Relaxed structures: Cd5Se4Te

In Cd5Se4Te, every Cd atom was replaced by Mg, Hg or Pb. Each began in the structure of Cd5Se4Te, and the atoms and the lattice relaxed within its symmetry.

Cd5Se4Te (R3m), relaxed in PBEsol (VASP):
{"group": "R3m", "cell": {"a": 4.364, "c": 53.439}, "sites": [["Cd", "3a", 0, 0, 0.2035], ["Cd", "3a", 0, 0, 0.3983], ["Cd", "3a", 0, 0, 0.6016], ["Cd", "3a", 0, 0, 0.7968], ["Cd", "3a", 0, 0, 0.9999], ["Se", "3a", 0, 0, 0.0493], ["Se", "3a", 0, 0, 0.2526], ["Se", "3a", 0, 0, 0.4477], ["Se", "3a", 0, 0, 0.651], ["Te", "3a", 0, 0, 0.8493]]}

Cd5Se4Te (R3m), relaxed in GAM (VASP):
{"group": "R3m", "cell": {"a": 4.531, "c": 55.457}, "sites": [["Cd", "3a", 0, 0, 0.0001], ["Cd", "3a", 0, 0, 0.2031], ["Cd", "3a", 0, 0, 0.3982], ["Cd", "3a", 0, 0, 0.6018], ["Cd", "3a", 0, 0, 0.7966], ["Se", "3a", 0, 0, 0.349], ["Se", "3a", 0, 0, 0.5524], ["Se", "3a", 0, 0, 0.7474], ["Se", "3a", 0, 0, 0.9508], ["Te", "3a", 0, 0, 0.1505]]}

Mg5Se4Te (R3m), relaxed in r2SCAN (VASP):
{"group": "R3m", "cell": {"a": 4.27, "c": 52.4}, "sites": [["Mg", "3a", 0, 0, 0.2041], ["Mg", "3a", 0, 0, 0.3979], ["Mg", "3a", 0, 0, 0.602], ["Mg", "3a", 0, 0, 0.7958], ["Mg", "3a", 0, 0, 0], ["Se", "3a", 0, 0, 0.3488], ["Se", "3a", 0, 0, 0.5529], ["Se", "3a", 0, 0, 0.7467], ["Se", "3a", 0, 0, 0.9509], ["Te", "3a", 0, 0, 0.1509]]}

Mg5Se4Te (R3m), relaxed in PBEsol (VASP):
{"group": "R3m", "cell": {"a": 4.265, "c": 52.346}, "sites": [["Mg", "3a", 0, 0, 0], ["Mg", "3a", 0, 0, 0.2042], ["Mg", "3a", 0, 0, 0.398], ["Mg", "3a", 0, 0, 0.6021], ["Mg", "3a", 0, 0, 0.7959], ["Se", "3a", 0, 0, 0.0492], ["Se", "3a", 0, 0, 0.2533], ["Se", "3a", 0, 0, 0.4471], ["Se", "3a", 0, 0, 0.6512], ["Te", "3a", 0, 0, 0.849]]}

Mg5Se4Te (R3m), relaxed in GAM (VASP):
{"group": "R3m", "cell": {"a": 4.343, "c": 53.293}, "sites": [["Mg", "3a", 0, 0, 0.2041], ["Mg", "3a", 0, 0, 0.3981], ["Mg", "3a", 0, 0, 0.602], ["Mg", "3a", 0, 0, 0.7961], ["Mg", "3a", 0, 0, 0.9999], ["Se", "3a", 0, 0, 0.049], ["Se", "3a", 0, 0, 0.2531], ["Se", "3a", 0, 0, 0.4472], ["Se", "3a", 0, 0, 0.651], ["Te", "3a", 0, 0, 0.8494]]}

Hg5Se4Te (R3m), relaxed in PBEsol (VASP):
{"group": "R3m", "cell": {"a": 4.399, "c": 53.908}, "sites": [["Hg", "3a", 0, 0, 0.0001], ["Hg", "3a", 0, 0, 0.2029], ["Hg", "3a", 0, 0, 0.3985], ["Hg", "3a", 0, 0, 0.6017], ["Hg", "3a", 0, 0, 0.7966], ["Se", "3a", 0, 0, 0.3491], ["Se", "3a", 0, 0, 0.5522], ["Se", "3a", 0, 0, 0.7477], ["Se", "3a", 0, 0, 0.9506], ["Te", "3a", 0, 0, 0.1506]]}

Hg5Se4Te (R3m), relaxed in GAM (VASP):
{"group": "R3m", "cell": {"a": 4.589, "c": 56.179}, "sites": [["Hg", "3a", 0, 0, 0.2028], ["Hg", "3a", 0, 0, 0.3985], ["Hg", "3a", 0, 0, 0.6016], ["Hg", "3a", 0, 0, 0.7969], ["Hg", "3a", 0, 0, 0], ["Se", "3a", 0, 0, 0.3492], ["Se", "3a", 0, 0, 0.5521], ["Se", "3a", 0, 0, 0.7479], ["Se", "3a", 0, 0, 0.9506], ["Te", "3a", 0, 0, 0.1504]]}

Pb5Se4Te (R3m), unstable to distortion according to a learned potential, relaxed in r2SCAN (VASP):
{"group": "R3m", "cell": {"a": 4.234, "c": 76.42}, "sites": [["Pb", "3a", 0, 0, 0.2009], ["Pb", "3a", 0, 0, 0.397], ["Pb", "3a", 0, 0, 0.5995], ["Pb", "3a", 0, 0, 0.7961], ["Pb", "3a", 0, 0, 0.9983], ["Se", "3a", 0, 0, 0.3509], ["Se", "3a", 0, 0, 0.5534], ["Se", "3a", 0, 0, 0.7496], ["Se", "3a", 0, 0, 0.9522], ["Te", "3a", 0, 0, 0.1522]]}

Pb5Se4Te (R3m), unstable to distortion according to a learned potential, relaxed in PBEsol (VASP):
{"group": "R3m", "cell": {"a": 4.243, "c": 72.759}, "sites": [["Pb", "3a", 0, 0, 0.0021], ["Pb", "3a", 0, 0, 0.2045], ["Pb", "3a", 0, 0, 0.4008], ["Pb", "3a", 0, 0, 0.6034], ["Pb", "3a", 0, 0, 0.7994], ["Se", "3a", 0, 0, 0.0474], ["Se", "3a", 0, 0, 0.2501], ["Se", "3a", 0, 0, 0.4461], ["Se", "3a", 0, 0, 0.6487], ["Te", "3a", 0, 0, 0.8473]]}

Hg5Se4Te (R3m), held on the lattice of Cd5Se4Te, relaxed in r2SCAN (VASP):
{"group": "R3m", "cell": {"a": 4.401, "c": 53.87}, "sites": [["Hg", "3a", 0, 0, 0.0001], ["Hg", "3a", 0, 0, 0.2029], ["Hg", "3a", 0, 0, 0.3985], ["Hg", "3a", 0, 0, 0.6018], ["Hg", "3a", 0, 0, 0.7966], ["Se", "3a", 0, 0, 0.3491], ["Se", "3a", 0, 0, 0.5522], ["Se", "3a", 0, 0, 0.7476], ["Se", "3a", 0, 0, 0.9506], ["Te", "3a", 0, 0, 0.1506]]}

Hg5Se4Te (R3m), held on the lattice of Cd5Se4Te, relaxed in PBEsol (VASP):
{"group": "R3m", "cell": {"a": 4.364, "c": 53.439}, "sites": [["Hg", "3a", 0, 0, 0.0001], ["Hg", "3a", 0, 0, 0.203], ["Hg", "3a", 0, 0, 0.3985], ["Hg", "3a", 0, 0, 0.6018], ["Hg", "3a", 0, 0, 0.7965], ["Se", "3a", 0, 0, 0.3491], ["Se", "3a", 0, 0, 0.5522], ["Se", "3a", 0, 0, 0.7476], ["Se", "3a", 0, 0, 0.9506], ["Te", "3a", 0, 0, 0.1507]]}

Hg5Se4Te (R3m), held on the lattice of Cd5Se4Te, relaxed in GAM (VASP):
{"group": "R3m", "cell": {"a": 4.531, "c": 55.456}, "sites": [["Hg", "3a", 0, 0, 0.2028], ["Hg", "3a", 0, 0, 0.3985], ["Hg", "3a", 0, 0, 0.6016], ["Hg", "3a", 0, 0, 0.7969], ["Hg", "3a", 0, 0, 0], ["Se", "3a", 0, 0, 0.3492], ["Se", "3a", 0, 0, 0.5521], ["Se", "3a", 0, 0, 0.7478], ["Se", "3a", 0, 0, 0.9506], ["Te", "3a", 0, 0, 0.1505]]}
